Relaxed structures: HfMo3Se2Te6

In HfMo3Se2Te6, one Te atom in 24 (site 6 of 6) was replaced by Br or Sb. All runs used one cell of 48 atoms, in which the atoms and the lattice relaxed.

HfMo3Se2Te6 (P3m1), relaxed in rVV10:
{"group": "P3m1", "cell": {"a": 3.614, "c": 27.877}, "sites": [["Hf", "1a", 0, 0, 0.6173], ["Mo", "1a", 0, 0, 0.1193], ["Mo", "1b", "1/3", "2/3", 0.3744], ["Mo", "1b", "1/3", "2/3", 0.8812], ["Se", "1b", "1/3", "2/3", 0.0625], ["Se", "1b", "1/3", "2/3", 0.558], ["Te", "1a", 0, 0, 0.3093], ["Te", "1a", 0, 0, 0.4397], ["Te", "1a", 0, 0, 0.8159], ["Te", "1a", 0, 0, 0.9463], ["Te", "1b", "1/3", "2/3", 0.1852], ["Te", "1b", "1/3", "2/3", 0.6907]]}

Br substituting for Te (site 6 of 6) in HfMo3Se2Te6 (P3m1), 1 in 24, relaxed in r2SCAN+rVV10:
{"group": "P3m1", "cell": {"a": 7.116, "c": 27.757}, "sites": [["Br", "1a", 0, 0, 0.6836], ["Hf", "1b", "1/3", "2/3", 0.6174], ["Hf", "3d", 0.3381, 0.1691, 0.6189], ["Mo", "1a", 0, 0, 0.3748], ["Mo", "1a", 0, 0, 0.8807], ["Mo", "1b", "1/3", "2/3", 0.1195], ["Mo", "3d", 0.3333, 0.1667, 0.1195], ["Mo", "3d", 0.5, 0, 0.3748], ["Mo", "3d", 0.5001, 0.0001, 0.8803], ["Se", "1a", 0, 0, 0.0633], ["Se", "1a", 0, 0, 0.5612], ["Se", "3d", 0, 0.5, 0.0633], ["Se", "3d", 0.5011, 0.0022, 0.5593], ["Te", "1a", 0, 0, 0.1844], ["Te", "1b", "1/3", "2/3", 0.3105], ["Te", "1b", "1/3", "2/3", 0.4393], ["Te", "1b", "1/3", "2/3", 0.816], ["Te", "1b", "1/3", "2/3", 0.9447], ["Te", "3d", 0.3325, 0.1662, 0.816], ["Te", "3d", 0.3331, 0.1666, 0.4393], ["Te", "3d", 0.3334, 0.1667, 0.3105], ["Te", "3d", 0.3337, 0.1669, 0.9448], ["Te", "3d", 0.5, 0, 0.1845], ["Te", "3d", 0.5, 0.0001, 0.6903]]}

Br substituting for Te (site 6 of 6) in HfMo3Se2Te6 (P3m1), 1 in 24, relaxed in rVV10:
{"group": "P3m1", "cell": {"a": 7.219, "c": 27.833}, "sites": [["Br", "1a", 0, 0, 0.6846], ["Hf", "1b", "1/3", "2/3", 0.6167], ["Hf", "3d", 0.3388, 0.1694, 0.6188], ["Mo", "1a", 0, 0, 0.3749], ["Mo", "1a", 0, 0, 0.8808], ["Mo", "1b", "1/3", "2/3", 0.1193], ["Mo", "3d", 0.3334, 0.1667, 0.1193], ["Mo", "3d", 0.5, 0.0001, 0.375], ["Mo", "3d", 0.5001, 0.0002, 0.8805], ["Se", "1a", 0, 0, 0.0623], ["Se", "1a", 0, 0, 0.5604], ["Se", "3d", 0, 0.5, 0.0623], ["Se", "3d", 0.5012, 0.0024, 0.5581], ["Te", "1a", 0, 0, 0.1853], ["Te", "1b", "1/3", "2/3", 0.3097], ["Te", "1b", "1/3", "2/3", 0.4404], ["Te", "1b", "1/3", "2/3", 0.8151], ["Te", "1b", "1/3", "2/3", 0.9458], ["Te", "3d", 0, 0.5, 0.1854], ["Te", "3d", 0.0003, 0.5001, 0.6912], ["Te", "3d", 0.3324, 0.1662, 0.8151], ["Te", "3d", 0.333, 0.1665, 0.4404], ["Te", "3d", 0.3335, 0.1667, 0.3096], ["Te", "3d", 0.3337, 0.1669, 0.9459]]}

Sb substituting for Te (site 6 of 6) in HfMo3Se2Te6 (P3m1), 1 in 24, relaxed in r2SCAN+rVV10:
{"group": "P3m1", "cell": {"a": 7.082, "c": 27.967}, "sites": [["Hf", "1b", "1/3", "2/3", 0.6188], ["Hf", "3d", 0.333, 0.1665, 0.6151], ["Mo", "1a", 0, 0, 0.3738], ["Mo", "1a", 0, 0, 0.8819], ["Mo", "1b", "1/3", "2/3", 0.1197], ["Mo", "3d", 0.0003, 0.5001, 0.8821], ["Mo", "3d", 0.3333, 0.1667, 0.1197], ["Mo", "3d", 0.5, 0, 0.3738], ["Sb", "1a", 0, 0, 0.6954], ["Se", "1a", 0, 0, 0.0638], ["Se", "1a", 0, 0, 0.5567], ["Se", "3d", 0.0018, 0.5009, 0.5579], ["Se", "3d", 0.5, 0, 0.0637], ["Te", "1a", 0, 0, 0.1844], ["Te", "1b", "1/3", "2/3", 0.3097], ["Te", "1b", "1/3", "2/3", 0.438], ["Te", "1b", "1/3", "2/3", 0.8177], ["Te", "1b", "1/3", "2/3", 0.9462], ["Te", "3d", 0, 0.5, 0.1844], ["Te", "3d", 0.3331, 0.1666, 0.9461], ["Te", "3d", 0.3333, 0.1666, 0.3097], ["Te", "3d", 0.3334, 0.1667, 0.438], ["Te", "3d", 0.3338, 0.1669, 0.8178], ["Te", "3d", 0.5001, 0.0002, 0.6898]]}

Sb substituting for Te (site 6 of 6) in HfMo3Se2Te6 (P3m1), 1 in 24, relaxed in rVV10:
{"group": "P3m1", "cell": {"a": 7.184, "c": 28.061}, "sites": [["Hf", "1b", "1/3", "2/3", 0.6182], ["Hf", "3d", 0.3329, 0.1664, 0.6147], ["Mo", "1a", 0, 0, 0.3739], ["Mo", "1a", 0, 0, 0.882], ["Mo", "1b", "1/3", "2/3", 0.1197], ["Mo", "3d", 0, 0.5, 0.3738], ["Mo", "3d", 0.0003, 0.5002, 0.8822], ["Mo", "3d", 0.3333, 0.1667, 0.1197], ["Sb", "1a", 0, 0, 0.6965], ["Se", "1a", 0, 0, 0.0629], ["Se", "1a", 0, 0, 0.5556], ["Se", "3d", 0.0017, 0.5009, 0.5567], ["Se", "3d", 0.5, 0, 0.0629], ["Te", "1a", 0, 0, 0.1854], ["Te", "1b", "1/3", "2/3", 0.3088], ["Te", "1b", "1/3", "2/3", 0.439], ["Te", "1b", "1/3", "2/3", 0.8169], ["Te", "1b", "1/3", "2/3", 0.9473], ["Te", "3d", 0, 0.5, 0.1854], ["Te", "3d", 0.3331, 0.1666, 0.9472], ["Te", "3d", 0.3333, 0.1667, 0.3088], ["Te", "3d", 0.3334, 0.1667, 0.439], ["Te", "3d", 0.3338, 0.1669, 0.817], ["Te", "3d", 0.5001, 0.0002, 0.6905]]}
